Crystal record: ScZrS3 (P-6c2)

This crystal was derived from ScZrSe3 (P-6c2) by replacing Se by S.

Method
We optimised the atoms and lattice with plane-wave r2SCAN in our DFT code, keeping the symmetry. For comparison we relaxed it with the hybrid HSE06 (our DFT code) and PBEsol (our DFT code).

Computing times, on virtual CPUs of a shared AMD EPYC server
Method | k-points | One run
r2SCAN (our DFT code) | 6×6×5 | 34 s on 1 CPU
PBEsol (our DFT code) | 6×6×5 | 24 s on 1 CPU
SCAN (VASP) | 6×6×5 | not given
mBEEF (VASP) | 6×6×5 | not given
HSE06 (our DFT code) | 6×6×5 | 63 s on 6 CPUs
HISS (our DFT code) | 6×6×5 | 64 s on 6 CPUs
One run is the wall time to compute the 10-atom cell from scratch, at fixed geometry with those k-points, plus any analysis of its bands, orbitals and charges, which differs between methods.

The formation energy's elemental references include the S8 molecule. HSE06 tends to make a metal's bands too wide and its moments too large, so a GGA is often nearer to measurement. The density of states is a broadened average over interpolated bands, and can be 20% or more from the value at the Fermi level itself.

Properties
Method | Formation energy (eV/atom) | Volume per atom (Å³) | Bulk modulus (GPa) | Density of states within 0.4 eV of E_F (states/eV per atom)
r2SCAN | −1.982 | 21.94 | 49 | 0.26
HSE06 | −1.905 | 21.81 | n/a | 0.21
PBEsol | −1.784 | 21.04 | 46 | 0.28

It has no band gap in r2SCAN, and the states at the Fermi level are mainly Zr d and Sc d. It has none in HSE06 or HISS either.

Stability
At 0 K, PBEsol finds no imaginary vibration at the zone centre.

Structure
The crystal is hexagonal (P-6c2). Its primitive cell in JSON:
{"lattice_angstrom": [[6.3542, 0.0, 0.0], [-3.1771, 5.5029, 0.0], [0.0, 0.0, 6.274]], "species": ["Sc", "Sc", "S", "S", "S", "S", "S", "S", "Zr", "Zr"], "fractional": [[0.0, 0.0, 0.0], [0.0, 0.0, 0.5], [0.3163, 0.9842, 0.25], [0.6679, 0.6837, 0.25], [0.0158, 0.3321, 0.25], [0.0158, 0.6837, 0.75], [0.3163, 0.3321, 0.75], [0.6679, 0.9842, 0.75], [0.3333, 0.6667, 0.0], [0.3333, 0.6667, 0.5]]}